Relaxed structures: BaRh2AsP

Films of BaRh2AsP with (100) faces were cut to different thicknesses. Each has the bulk's composition, and bare surfaces. The in-plane lattice was held at the bulk's, and all atoms relaxed.

The (100) surface of BaRh2AsP (I4mm), 4.0 Å film, relaxed in PBEsol (GPAW):
10
Lattice="3.9734 0 0 0 12.748 0 0 0 14.9779" pbc="T T F"
As 1.987 10.516 5.856
P 1.987 2.354 6.419
Rh 0 9.368 6.38
Rh 0 3.308 6.801
Ba 0 12.698 7.361
Ba 1.987 6.324 7.617
Rh 1.987 9.682 8.177
Rh 1.987 2.994 8.598
P 0 8.728 8.559
As 0 4.142 9.122

The (100) surface of BaRh2AsP (I4mm), 5.9 Å film, relaxed in PBEsol (GPAW):
15
Lattice="3.9734 0 0 0 12.748 0 0 0 16.9558" pbc="T T F"
Ba 1.987 6.552 6.309
As 1.987 10.512 6.257
P 1.987 2.17 6.493
Rh 0 3.259 6.603
Rh 0 9.284 6.57
Ba 0 0.112 8.478
Rh 1.987 3.382 8.478
As 0 4.764 8.478
P 0 8.132 8.478
Rh 1.987 9.293 8.478
Rh 0 3.259 10.353
Rh 0 9.284 10.386
P 1.987 2.17 10.463
Ba 1.987 6.552 10.647
As 1.987 10.512 10.698

The (100) surface of BaRh2AsP (I4mm), 7.9 Å film, relaxed in PBEsol (GPAW):
20
Lattice="3.9734 0 0 0 12.748 0 0 0 18.9337" pbc="T T F"
As 1.987 10.352 6.015
Ba 1.987 6.186 6.446
Rh 0 9.128 6.421
P 1.987 2.618 6.507
Rh 0 3.583 6.931
Ba 0 0.057 7.524
Rh 1.987 9.274 8.273
P 0 8.135 8.449
Rh 1.987 3.313 8.78
As 0 4.72 9.065
As 1.987 11.094 9.869
Rh 0 9.687 10.154
P 1.987 1.761 10.485
Rh 0 2.9 10.661
Ba 1.987 6.431 11.409
Rh 1.987 9.957 12.003
P 0 8.992 12.427
Rh 1.987 2.754 12.513
Ba 0 12.56 12.487
As 0 3.978 12.919
